Relaxed structures: Mn3N2

Biaxial strain was applied to Mn3N2 in the (001) plane. Positive strain is tensile. The atoms and the rest of the lattice relaxed, so that the only stress is the imposed one.

Mn3N2 (I4/mmm), -1% biaxial strain in the (001) plane, spin-polarized, not the ground state, relaxed in PBEsol (VASP):
{"group": "I4/mmm", "cell": {"a": 2.768, "c": 11.945}, "sites": [["Mn", "2a", 0, 0, 0], ["Mn", "4e", 0, 0, 0.321], ["N", "4e", 0, 0, 0.1561]]}

Mn3N2 (I4/mmm), +1% biaxial strain in the (001) plane, spin-polarized, not the ground state, relaxed in PBEsol (VASP):
{"group": "I4/mmm", "cell": {"a": 2.824, "c": 11.786}, "sites": [["Mn", "2a", 0, 0, 0], ["Mn", "4e", 0, 0, 0.3215], ["N", "4e", 0, 0, 0.1572]]}

Mn3N2 (I4/mmm), +2% biaxial strain in the (001) plane, spin-polarized, not the ground state, relaxed in PBEsol (VASP):
{"group": "I4/mmm", "cell": {"a": 2.852, "c": 11.71}, "sites": [["Mn", "2a", 0, 0, 0], ["Mn", "4e", 0, 0, 0.3218], ["N", "4e", 0, 0, 0.1578]]}

Mn3N2 (I4/mmm), +2% biaxial strain in the (001) plane, other dimensions held, spin-polarized, not the ground state, relaxed in PBEsol (VASP) (doubtful: a control may not isolate what it is meant to, or may not be quite as described):
{"group": "I4/mmm", "cell": {"a": 2.852, "c": 11.864}, "sites": [["Mn", "2a", 0, 0, 0], ["Mn", "4e", 0, 0, 0.3287], ["N", "4e", 0, 0, 0.159]]}
